Relaxed structures: Pb2Cd3SeTe4

In Pb2Cd3SeTe4, every Pb atom was replaced by Mg, Zn or Sn. Each began in the structure of Pb2Cd3SeTe4, and the atoms and the lattice relaxed within its symmetry.

Pb2Cd3SeTe4 (Cm), unstable to distortion according to a learned potential, relaxed in PBEsol (GPAW):
{"group": "Cm", "cell": {"a": 15.894, "b": 4.522, "c": 11.12, "beta": 117.63}, "sites": [["Cd", "2a", 0.0866, 0.5, 0.4379], ["Cd", "2a", 0.2223, 0, 0.7892], ["Cd", "2a", 0.2852, 0.5, 0.1976], ["Pb", "2a", 0.0082, 0, 0.014], ["Pb", "2a", 0.407, 0, 0.5374], ["Se", "2a", 0.1294, 0.5, 0.6946], ["Te", "2a", 0.2089, 0, 0.0369], ["Te", "2a", 0.2619, 0.5, 0.4325], ["Te", "2a", 0.4066, 0, 0.8137], ["Te", "2a", 0.4839, 0.5, 0.2962]]}

Mg2Cd3SeTe4 (Cm), relaxed in r2SCAN (VASP):
{"group": "Cm", "cell": {"a": 15.045, "b": 4.561, "c": 11.135, "beta": 119.68}, "sites": [["Cd", "2a", 0.2027, 0, 0.8012], ["Cd", "2a", 0.3083, 0.5, 0.2146], ["Cd", "2a", 0.3959, 0, 0.5863], ["Mg", "2a", 0.0055, 0, 0.0015], ["Mg", "2a", 0.0871, 0.5, 0.3963], ["Se", "2a", 0.4014, 0, 0.3497], ["Te", "2a", 0.1019, 0.5, 0.1548], ["Te", "2a", 0.1925, 0, 0.5405], ["Te", "2a", 0.307, 0.5, 0.9586], ["Te", "2a", 0.4977, 0.5, 0.7463]]}

Mg2Cd3SeTe4 (Cm), relaxed in PBEsol (GPAW):
{"group": "Cm", "cell": {"a": 14.919, "b": 4.519, "c": 11.035, "beta": 119.75}, "sites": [["Cd", "2a", 0.1037, 0.5, 0.414], ["Cd", "2a", 0.1922, 0, 0.7861], ["Cd", "2a", 0.2971, 0.5, 0.1978], ["Mg", "2a", 0.4128, 0, 0.6022], ["Mg", "2a", 0.4949, 0.5, 0.0001], ["Se", "2a", 0.1006, 0.5, 0.6515], ["Te", "2a", 0.0021, 0, 0.2565], ["Te", "2a", 0.1942, 0, 0.0414], ["Te", "2a", 0.3051, 0.5, 0.4561], ["Te", "2a", 0.3972, 0, 0.8444]]}

Zn2Cd3SeTe4 (Cm), relaxed in r2SCAN (VASP):
{"group": "Cm", "cell": {"a": 14.732, "b": 4.447, "c": 10.904, "beta": 119.34}, "sites": [["Cd", "2a", 0.2028, 0, 0.7954], ["Cd", "2a", 0.3085, 0.5, 0.2156], ["Cd", "2a", 0.3959, 0, 0.5921], ["Se", "2a", 0.408, 0, 0.355], ["Te", "2a", 0.0002, 0, 0.7612], ["Te", "2a", 0.0967, 0.5, 0.1514], ["Te", "2a", 0.1838, 0, 0.5251], ["Te", "2a", 0.3124, 0.5, 0.9587], ["Zn", "2a", 0.0057, 0, 0.007], ["Zn", "2a", 0.086, 0.5, 0.3884]]}

Zn2Cd3SeTe4 (Cm), relaxed in PBEsol (GPAW):
{"group": "Cm", "cell": {"a": 14.567, "b": 4.402, "c": 10.777, "beta": 119.39}, "sites": [["Cd", "2a", 0.1039, 0.5, 0.408], ["Cd", "2a", 0.1919, 0, 0.7852], ["Cd", "2a", 0.2974, 0.5, 0.2044], ["Se", "2a", 0.0928, 0.5, 0.6456], ["Te", "2a", 0.1882, 0, 0.0419], ["Te", "2a", 0.3153, 0.5, 0.4738], ["Te", "2a", 0.4031, 0, 0.8483], ["Te", "2a", 0.5, 0.5, 0.2396], ["Zn", "2a", 0.4133, 0, 0.6104], ["Zn", "2a", 0.4941, 0.5, 0.9927]]}

Sn2Cd3SeTe4 (Cm), unstable to distortion according to a learned potential, relaxed in PBEsol (GPAW):
{"group": "Cm", "cell": {"a": 15.551, "b": 4.472, "c": 11.176, "beta": 117.65}, "sites": [["Cd", "2a", 0.0805, 0.5, 0.4453], ["Cd", "2a", 0.2285, 0, 0.7931], ["Cd", "2a", 0.284, 0.5, 0.2037], ["Se", "2a", 0.1312, 0.5, 0.7033], ["Sn", "2a", 0.0047, 0, 0.0019], ["Sn", "2a", 0.4045, 0, 0.5292], ["Te", "2a", 0.2054, 0, 0.037], ["Te", "2a", 0.2617, 0.5, 0.4392], ["Te", "2a", 0.4142, 0, 0.8047], ["Te", "2a", 0.4851, 0.5, 0.2926]]}
